Relaxed structures: Li2AgGe

Films of Li2AgGe with (110) faces were cut to different thicknesses. Each has the bulk's composition, and bare surfaces. The in-plane lattice was held at the bulk's, and all atoms relaxed.

The (110) surface of Li2AgGe (Fm-3m), 4.4 Å film, relaxed in PBEsol (GPAW):
8
Lattice="4.3687 0 0 0 6.1783 0 0 0 15.1851" pbc="T T F"
Li 0 1.54 6.067
Li 0 4.638 6.067
Ge 2.184 0 6.816
Ag 2.184 3.089 6.913
Ag 0 0 8.273
Ge 0 3.089 8.369
Li 2.184 1.549 9.118
Li 2.184 4.629 9.118

The (110) surface of Li2AgGe (Fm-3m), 6.6 Å film, relaxed in PBEsol (GPAW):
12
Lattice="4.3687 0 0 0 6.1783 0 0 0 17.3702" pbc="T T F"
Li 0 1.495 6.3
Li 0 4.683 6.3
Ge 2.184 0 6.646
Ag 2.184 3.089 6.699
Ag 0 0 8.685
Li 2.184 1.537 8.685
Ge 0 3.089 8.685
Li 2.184 4.642 8.685
Ge 2.184 0 10.724
Ag 2.184 3.089 10.671
Li 0 1.495 11.07
Li 0 4.683 11.07

The (110) surface of Li2AgGe (Fm-3m), 8.7 Å film, relaxed in PBEsol (GPAW):
16
Lattice="4.3687 0 0 0 6.1783 0 0 0 19.5554" pbc="T T F"
Li 0 1.519 5.915
Li 0 4.659 5.915
Ge 2.184 0 6.625
Ag 2.184 3.089 6.715
Ag 0 0 8.17
Ge 0 3.089 8.21
Li 2.184 1.493 8.946
Li 2.184 4.685 8.946
Li 0 1.596 10.61
Li 0 4.583 10.61
Ge 2.184 0 11.346
Ag 2.184 3.089 11.385
Ag 0 0 12.841
Ge 0 3.089 12.93
Li 2.184 1.57 13.64
Li 2.184 4.608 13.64
